Crystal record: InSbSe2 (C2/m)

InSbSe2 was built from InBiSe2 (C2/m) by replacing Bi by Sb.

How was it computed?
r2SCAN: meta-GGA DFT (VASP), gave the structure
HSE06: hybrid DFT (VASP), at the r2SCAN geometry
PBEsol: plane-wave DFT (VASP), relaxed for itself

Computing times, on virtual CPUs of a shared Intel Xeon server
Method | k-points | One run
r2SCAN (VASP) | 10×6×10 | 3.8 min on 6 CPUs
PBEsol (VASP) | 10×6×10 | 2.9 min on 4 CPUs
SCAN+rVV10 (VASP) | 10×6×10 | 7.7 min on 4 CPUs
HSE06 (VASP) | 10×6×10 | 2.6 h on 16 CPUs
RPA@r2SCAN (VASP) | n/a | 3.2 h on 16 CPUs
One run is the wall time to compute the 8-atom cell from scratch, at fixed geometry with those k-points, plus any analysis of its bands, orbitals and charges, which differs between methods. HSE06 (VASP) takes its exact exchange from every second k-point along each axis. The RPA's time for a cell covers about twenty starts of its program, on the primitive cell and several k-meshes, which count as one run.

A machine-learned potential finds that this structure, once disturbed, distorts and gains at least 28 meV per atom. Spin-orbit coupling is left out of the properties listed below, though the crystal holds Sb.

Where are the atoms?
The crystal is monoclinic, C2/m (No. 12), with a = 17.454 Å, b = 4.074 Å, c = 6.878 Å, β = 92.8°. Its sites are Se 4i (0.0895, 0, 0.349), 4i (0.4166, 0, 0.165); In 2a (0, 0, 0), 2d (0, 1/2, 1/2); Sb 4i (0.2415, 0, 0.348). In has 6 Se at 2.67 to 2.80 Å.

What does the calculation predict?
Property | r2SCAN | HSE06 | PBEsol
Band gap (eV) | 0.42 | 0.69 | 0.00
Formation energy (eV/atom) | −0.443 | n/a | −0.308
Volume per atom (Å³) | 30.53 | n/a | 29.61
Harmonic-mean electron mass (m_e) | 0.119 | n/a | n/a
Harmonic-mean hole mass (m_e) | 0.33 | n/a | n/a

In r2SCAN the valence edge is mainly Se p and Sb p; the conduction edge is mainly Se p and In s.

What is known of its stability?
At 0 K, the machine-learned potential PET-MAD-S 1.6 finds it unstable, with imaginary vibration at the zone centre (down to 35i cm⁻¹). The RPA's numerical error is about 5 meV per atom in a crystal with a clear gap and 15 in one without, or at times three times that, so it doesn't resolve smaller differences. In RPA@r2SCAN (VASP), at the r2SCAN geometry, this crystal's formation energy from the elements is −0.393 eV/atom.